Relaxed structures: CdIn2SiAs4

One point defect at a time was put into CdIn2SiAs4: In-on-Si antisite; As vacancy; Cd-on-In antisite. The perfect cell has 32 atoms. Its lattice was held, and the atoms relaxed.

A neutral In-on-Si antisite in CdIn2SiAs4 (I-42m), 32-atom cell, relaxed in r2SCAN:
{"group": "I-4m2", "cell": {"a": 8.504, "c": 23.164}, "sites": [["As", "8i", 0, 0.2296, 0.0579], ["As", "8i", 0, 0.2469, 0.5654], ["As", "8i", 0, 0.2634, 0.8033], ["As", "8i", 0, 0.276, 0.3103], ["Cd", "4e", 0, 0, 0.2577], ["Cd", "4f", 0, 0.5, 0.5009], ["In", "2b", 0, 0, 0.5], ["In", "16j", 0.2423, 0.2459, 0.8729], ["Si", "2a", 0, 0, 0], ["Si", "2c", 0, 0.5, 0.25], ["Si", "2d", 0, 0.5, 0.75]]}

A neutral In-on-Si antisite in CdIn2SiAs4 (I-42m), 32-atom cell, relaxed in PBEsol:
{"group": "I-4m2", "cell": {"a": 8.457, "c": 23.139}, "sites": [["As", "8i", 0, 0.2314, 0.0577], ["As", "8i", 0, 0.248, 0.5651], ["As", "8i", 0, 0.2613, 0.803], ["As", "8i", 0, 0.2747, 0.3105], ["Cd", "4e", 0, 0, 0.2581], ["Cd", "4f", 0, 0.5, 0.5009], ["In", "2b", 0, 0, 0.5], ["In", "16j", 0.2419, 0.2458, 0.8729], ["Si", "2a", 0, 0, 0], ["Si", "2c", 0, 0.5, 0.25], ["Si", "2d", 0, 0.5, 0.75]]}

A neutral As vacancy in CdIn2SiAs4 (I-42m), 32-atom cell, relaxed in r2SCAN:
31
Lattice="6.0134 -6.0134 0 -6.0134 -6.0134 0 6.0134 0 -11.5822" pbc="T T T"
Cd 0.023 -6.036 -11.546
Si 3.071 -3.071 -11.44
As 4.418 -7.705 -10.264
As 7.705 -4.418 -10.264
As 1.68 -4.51 -10.103
As 4.51 -1.68 -10.103
In 6.026 -9.083 -8.65
In 9.083 -6.026 -8.65
In 2.995 -6.283 -8.538
In 6.283 -2.995 -8.538
As 4.622 -4.622 -7.152
As 7.372 -7.372 -7.137
As 4.567 -10.58 -7.042
Cd 2.616 -8.629 -6.308
Si -0.025 -5.988 -5.79
Si 5.981 -5.981 -5.794
Cd 2.989 -2.989 -5.756
As 1.408 -10.519 -4.592
As 4.505 -7.421 -4.592
As -1.374 -7.368 -4.415
As 1.355 -4.639 -4.415
In -3.045 -5.934 -2.954
In -0.079 -2.969 -2.954
In 0.034 -9.009 -2.883
In 2.996 -6.047 -2.883
As 4.422 -4.422 -1.365
As 1.617 -1.617 -1.404
As -1.632 -4.381 -1.339
As 1.677 -7.691 -1.238
Si 3.023 -3.023 -0.06
Cd -0.009 -6.004 -0.008

A neutral As vacancy in CdIn2SiAs4 (I-42m), 32-atom cell, relaxed in PBEsol:
31
Lattice="5.9799 -5.9799 0 -5.9799 -5.9799 0 5.9799 0 -11.5696" pbc="T T T"
Cd 0.027 -6.007 -11.539
Cd 5.962 -5.962 -11.549
Si 3.062 -3.062 -11.408
As 4.372 -7.636 -10.241
As 7.636 -4.372 -10.241
As 1.667 -4.512 -10.082
As 4.512 -1.667 -10.082
In 5.988 -9.022 -8.663
In 9.022 -5.988 -8.663
In 2.922 -6.288 -8.458
In 6.288 -2.922 -8.458
As 4.593 -4.593 -7.173
As 7.342 -7.342 -7.133
As 4.527 -10.507 -7.044
Cd 2.586 -8.566 -6.305
Si -0.041 -5.939 -5.785
Si 5.943 -5.943 -5.799
Cd 2.987 -2.987 -5.782
As 1.421 -10.445 -4.607
As 4.465 -7.4 -4.607
As -1.363 -7.354 -4.428
As 1.375 -4.617 -4.428
In -3.02 -5.898 -2.967
In -0.082 -2.96 -2.967
In 0.057 -8.96 -2.873
In 2.98 -6.037 -2.873
As 4.413 -4.413 -1.37
As 1.603 -1.603 -1.422
As -1.611 -4.369 -1.339
As 1.658 -7.638 -1.203
Si 3.009 -3.009 -0.065

A neutral Cd-on-In antisite in CdIn2SiAs4 (I-42m), 32-atom cell, relaxed in r2SCAN:
{"group": "I-4", "cell": {"a": 8.504, "c": 23.164}, "sites": [["As", "8g", 0.0199, 0.7483, 0.0661], ["As", "8g", 0.0208, 0.2494, 0.3167], ["As", "8g", 0.0215, 0.751, 0.5675], ["As", "8g", 0.022, 0.2513, 0.817], ["Cd", "2d", 0, 0.5, 0.75], ["Cd", "8g", 0.2481, 0.7505, 0.8743], ["In", "2a", 0, 0, 0], ["In", "2b", 0, 0, 0.5], ["In", "2c", 0, 0.5, 0.25], ["In", "4e", 0, 0, 0.2487], ["In", "4f", 0, 0.5, 0.5014], ["Si", "8g", 0.2478, 0.7509, 0.1252]]}

A neutral Cd-on-In antisite in CdIn2SiAs4 (I-42m), 32-atom cell, relaxed in PBEsol:
{"group": "I-4", "cell": {"a": 8.457, "c": 23.139}, "sites": [["As", "8g", 0.0184, 0.7483, 0.0663], ["As", "8g", 0.0191, 0.2492, 0.3167], ["As", "8g", 0.0195, 0.7511, 0.5677], ["As", "8g", 0.0202, 0.2525, 0.8168], ["Cd", "2d", 0, 0.5, 0.75], ["Cd", "8g", 0.2481, 0.7509, 0.8743], ["In", "2a", 0, 0, 0], ["In", "2b", 0, 0, 0.5], ["In", "2c", 0, 0.5, 0.25], ["In", "4e", 0, 0, 0.2485], ["In", "4f", 0, 0.5, 0.5014], ["Si", "8g", 0.248, 0.751, 0.1253]]}
